Relaxed structures: NbS

In NbS, every S atom was replaced by Se or Te. Each began in the structure of NbS, and the atoms and the lattice relaxed within its symmetry.

NbS (P63/mmc), relaxed in vdW-DF3-opt1 (Quantum ESPRESSO):
{"group": "P6_3/mmc", "cell": {"a": 3.272, "c": 6.628}, "sites": [["Nb", "2a", 0, 0, 0], ["S", "2c", "1/3", "2/3", 0.25]]}

NbS (P63/mmc), relaxed in r2SCAN+rVV10 (VASP):
{"group": "P6_3/mmc", "cell": {"a": 3.301, "c": 6.663}, "sites": [["Nb", "2a", 0, 0, 0], ["S", "2c", "1/3", "2/3", 0.25]]}

NbS (P63/mmc), relaxed in HSE06 (VASP):
{"group": "P6_3/mmc", "cell": {"a": 3.262, "c": 6.589}, "sites": [["Nb", "2a", 0, 0, 0], ["S", "2c", "1/3", "2/3", 0.25]]}

NbS (P63/mmc), relaxed in AM05 (SIESTA):
{"group": "P6_3/mmc", "cell": {"a": 3.254, "c": 6.602}, "sites": [["Nb", "2a", 0, 0, 0], ["S", "2c", "1/3", "2/3", 0.25]]}

NbSe (P63/mmc), unstable to distortion according to a learned potential, relaxed in r2SCAN (VASP):
{"group": "P6_3/mmc", "cell": {"a": 3.431, "c": 6.987}, "sites": [["Nb", "2a", 0, 0, 0], ["Se", "2c", "1/3", "2/3", 0.25]]}

NbSe (P63/mmc), unstable to distortion according to a learned potential, relaxed in PBEsol (VASP):
{"group": "P6_3/mmc", "cell": {"a": 3.378, "c": 6.987}, "sites": [["Nb", "2a", 0, 0, 0], ["Se", "2c", "1/3", "2/3", 0.25]]}

NbSe (P63/mmc), unstable to distortion according to a learned potential, relaxed in LDA (GPAW):
{"group": "P6_3/mmc", "cell": {"a": 3.356, "c": 6.926}, "sites": [["Nb", "2a", 0, 0, 0], ["Se", "2c", "1/3", "2/3", 0.25]]}

NbSe (P63/mmc), unstable to distortion according to a learned potential, relaxed in vdW-DF3-opt1 (Quantum ESPRESSO):
{"group": "P6_3/mmc", "cell": {"a": 3.398, "c": 7.017}, "sites": [["Nb", "2a", 0, 0, 0], ["Se", "2c", "1/3", "2/3", 0.25]]}

NbSe (P63/mmc), unstable to distortion according to a learned potential, relaxed in r2SCAN+rVV10 (VASP):
{"group": "P6_3/mmc", "cell": {"a": 3.433, "c": 7.018}, "sites": [["Nb", "2a", 0, 0, 0], ["Se", "2c", "1/3", "2/3", 0.25]]}

NbSe (P63/mmc), unstable to distortion according to a learned potential, relaxed in HSE06 (VASP):
{"group": "P6_3/mmc", "cell": {"a": 3.392, "c": 6.952}, "sites": [["Nb", "2a", 0, 0, 0], ["Se", "2c", "1/3", "2/3", 0.25]]}

NbTe (P63/mmc), unstable to distortion according to a learned potential, relaxed in r2SCAN (VASP):
{"group": "P6_3/mmc", "cell": {"a": 3.682, "c": 7.373}, "sites": [["Nb", "2a", 0, 0, 0], ["Te", "2c", "1/3", "2/3", 0.25]]}

NbTe (P63/mmc), unstable to distortion according to a learned potential, relaxed in PBEsol (VASP):
{"group": "P6_3/mmc", "cell": {"a": 3.608, "c": 7.408}, "sites": [["Nb", "2a", 0, 0, 0], ["Te", "2c", "1/3", "2/3", 0.25]]}

NbTe (P63/mmc), unstable to distortion according to a learned potential, relaxed in LDA (GPAW):
{"group": "P6_3/mmc", "cell": {"a": 3.578, "c": 7.344}, "sites": [["Nb", "2a", 0, 0, 0], ["Te", "2c", "1/3", "2/3", 0.25]]}

NbTe (P63/mmc), unstable to distortion according to a learned potential, relaxed in vdW-DF3-opt1 (Quantum ESPRESSO):
{"group": "P6_3/mmc", "cell": {"a": 3.655, "c": 7.414}, "sites": [["Nb", "2a", 0, 0, 0], ["Te", "2c", "1/3", "2/3", 0.25]]}

NbTe (P63/mmc), unstable to distortion according to a learned potential, relaxed in r2SCAN+rVV10 (VASP):
{"group": "P6_3/mmc", "cell": {"a": 3.677, "c": 7.393}, "sites": [["Nb", "2a", 0, 0, 0], ["Te", "2c", "1/3", "2/3", 0.25]]}

NbTe (P63/mmc), unstable to distortion according to a learned potential, relaxed in HSE06 (VASP):
{"group": "P6_3/mmc", "cell": {"a": 3.627, "c": 7.359}, "sites": [["Nb", "2a", 0, 0, 0], ["Te", "2c", "1/3", "2/3", 0.25]]}

NbTe (P63/mmc), unstable to distortion according to a learned potential, relaxed in AM05 (SIESTA):
{"group": "P6_3/mmc", "cell": {"a": 3.63, "c": 7.458}, "sites": [["Nb", "2a", 0, 0, 0], ["Te", "2c", "1/3", "2/3", 0.25]]}

NbSe (P63/mmc), held on the lattice of NbS, relaxed in r2SCAN (VASP):
{"group": "P6_3/mmc", "cell": {"a": 3.295, "c": 6.625}, "sites": [["Nb", "2a", 0, 0, 0], ["Se", "2c", "1/3", "2/3", 0.25]]}

NbSe (P63/mmc), held on the lattice of NbS, relaxed in PBEsol (VASP):
{"group": "P6_3/mmc", "cell": {"a": 3.252, "c": 6.595}, "sites": [["Nb", "2a", 0, 0, 0], ["Se", "2c", "1/3", "2/3", 0.25]]}

NbSe (P63/mmc), held on the lattice of NbS, relaxed in LDA (GPAW):
{"group": "P6_3/mmc", "cell": {"a": 3.233, "c": 6.541}, "sites": [["Nb", "2a", 0, 0, 0], ["Se", "2c", "1/3", "2/3", 0.25]]}

NbSe (P63/mmc), held on the lattice of NbS, relaxed in vdW-DF3-opt1 (Quantum ESPRESSO):
{"group": "P6_3/mmc", "cell": {"a": 3.272, "c": 6.628}, "sites": [["Nb", "2a", 0, 0, 0], ["Se", "2c", "1/3", "2/3", 0.25]]}

NbSe (P63/mmc), held on the lattice of NbS, relaxed in r2SCAN+rVV10 (VASP):
{"group": "P6_3/mmc", "cell": {"a": 3.301, "c": 6.663}, "sites": [["Nb", "2a", 0, 0, 0], ["Se", "2c", "1/3", "2/3", 0.25]]}

NbSe (P63/mmc), held on the lattice of NbS, relaxed in HSE06 (VASP):
{"group": "P6_3/mmc", "cell": {"a": 3.261, "c": 6.592}, "sites": [["Nb", "2a", 0, 0, 0], ["Se", "2c", "1/3", "2/3", 0.25]]}
